Relaxed structures: Rh2Pt

Films of Rh2Pt with (100) faces were cut to different thicknesses. Each has the bulk's composition, and bare surfaces. Indices refer to the conventional cell of the ordered crystal (Pnma). On the cubic axes of the simpler crystal in which Rh and Pt aren't told apart, (100) is of the type {110}. The in-plane lattice was held at the bulk's, and all atoms relaxed.

The (100) surface of Rh2Pt (Pnma), 5.4 Å film, relaxed in r2SCAN:
12
Lattice="3.8526 0 0 0 8.1553 0 0 0 17.0749" pbc="T T F"
Pt 2.889 0.715 6.636
Rh 2.889 3.409 6.625
Rh 2.889 6.065 6.647
Rh 0.963 4.738 7.685
Rh 0.963 2.073 7.795
Pt 0.963 7.466 7.776
Pt 2.889 3.389 9.299
Rh 2.889 6.151 9.28
Rh 2.889 0.66 9.39
Rh 0.963 1.987 10.428
Pt 0.963 4.793 10.439
Rh 0.963 7.486 10.449

The (100) surface of Rh2Pt (Pnma), 5.4 Å film, relaxed in PBEsol:
12
Lattice="3.8342 0 0 0 8.107 0 0 0 17.0749" pbc="T T F"
Pt 2.876 0.707 6.64
Rh 2.876 3.389 6.631
Rh 2.876 6.035 6.649
Rh 0.959 4.712 7.711
Rh 0.959 2.059 7.806
Pt 0.959 7.42 7.79
Pt 2.876 3.366 9.285
Rh 2.876 6.112 9.269
Rh 2.876 0.659 9.364
Rh 0.959 1.981 10.426
Pt 0.959 4.761 10.435
Rh 0.959 7.442 10.444

The (100) surface of Rh2Pt (Pnma), 8.1 Å film, relaxed in r2SCAN:
18
Lattice="3.8526 0 0 0 8.1553 0 0 0 19.7812" pbc="T T F"
Pt 2.889 0.72 6.612
Rh 2.889 3.428 6.64
Rh 2.889 6.054 6.641
Rh 0.963 2.055 7.839
Rh 0.963 4.753 7.791
Pt 0.963 7.47 7.821
Rh 2.889 0.677 9.238
Pt 2.889 3.379 9.224
Rh 2.889 6.143 9.2
Rh 0.963 7.479 10.543
Rh 0.963 2.013 10.581
Pt 0.963 4.776 10.558
Rh 2.889 6.1 11.942
Pt 2.889 0.685 11.96
Rh 2.889 3.403 11.99
Rh 0.963 2.101 13.14
Rh 0.963 4.727 13.141
Pt 0.963 7.435 13.17

The (100) surface of Rh2Pt (Pnma), 8.1 Å film, relaxed in PBEsol:
18
Lattice="3.8342 0 0 0 8.107 0 0 0 19.7812" pbc="T T F"
Pt 2.876 0.71 6.62
Rh 2.876 3.403 6.648
Rh 2.876 6.028 6.65
Rh 0.959 2.045 7.849
Rh 0.959 4.722 7.802
Pt 0.959 7.424 7.836
Rh 2.876 0.67 9.24
Pt 2.876 3.36 9.232
Rh 2.876 6.104 9.215
Pt 0.959 4.747 10.549
Rh 0.959 7.437 10.541
Rh 0.959 2.003 10.567
Pt 2.876 0.683 11.945
Rh 2.876 6.062 11.932
Rh 2.876 3.385 11.979
Rh 0.959 2.079 13.131
Rh 0.959 4.704 13.133
Pt 0.959 7.397 13.161

The (100) surface of Rh2Pt (Pnma), 10.8 Å film, relaxed in r2SCAN:
24
Lattice="3.8526 0 0 0 8.1553 0 0 0 22.4875" pbc="T T F"
Pt 2.889 0.713 6.62
Rh 2.889 3.429 6.631
Rh 2.889 6.054 6.639
Rh 0.963 2.061 7.814
Rh 0.963 4.75 7.79
Pt 0.963 7.465 7.823
Rh 2.889 0.673 9.246
Pt 2.889 3.38 9.215
Rh 2.889 6.143 9.215
Rh 0.963 2.016 10.589
Pt 0.963 4.772 10.588
Rh 0.963 7.476 10.585
Pt 2.889 0.694 11.9
Rh 2.889 3.399 11.902
Rh 2.889 6.094 11.898
Rh 0.963 4.751 13.241
Rh 0.963 2.065 13.273
Pt 0.963 7.457 13.272
Rh 2.889 0.672 14.698
Pt 2.889 3.387 14.665
Rh 2.889 6.138 14.674
Rh 0.963 1.976 15.848
Pt 0.963 4.791 15.868
Rh 0.963 7.506 15.856

The (100) surface of Rh2Pt (Pnma), 10.8 Å film, relaxed in PBEsol:
24
Lattice="3.8342 0 0 0 8.107 0 0 0 22.4875" pbc="T T F"
Pt 2.876 0.705 6.636
Rh 2.876 3.404 6.65
Rh 2.876 6.028 6.657
Rh 0.959 2.049 7.838
Rh 0.959 4.721 7.814
Pt 0.959 7.419 7.844
Pt 2.876 3.36 9.23
Rh 2.876 6.105 9.231
Rh 2.876 0.668 9.255
Rh 0.959 2.007 10.59
Pt 0.959 4.743 10.587
Rh 0.959 7.433 10.584
Pt 2.876 0.69 11.9
Rh 2.876 3.38 11.903
Rh 2.876 6.06 11.898
Rh 0.959 4.722 13.232
Rh 0.959 2.051 13.257
Pt 0.959 7.414 13.257
Pt 2.876 3.365 14.644
Rh 2.876 6.102 14.649
Rh 2.876 0.667 14.673
Rh 0.959 1.974 15.83
Rh 0.959 7.457 15.837
Pt 0.959 4.759 15.851
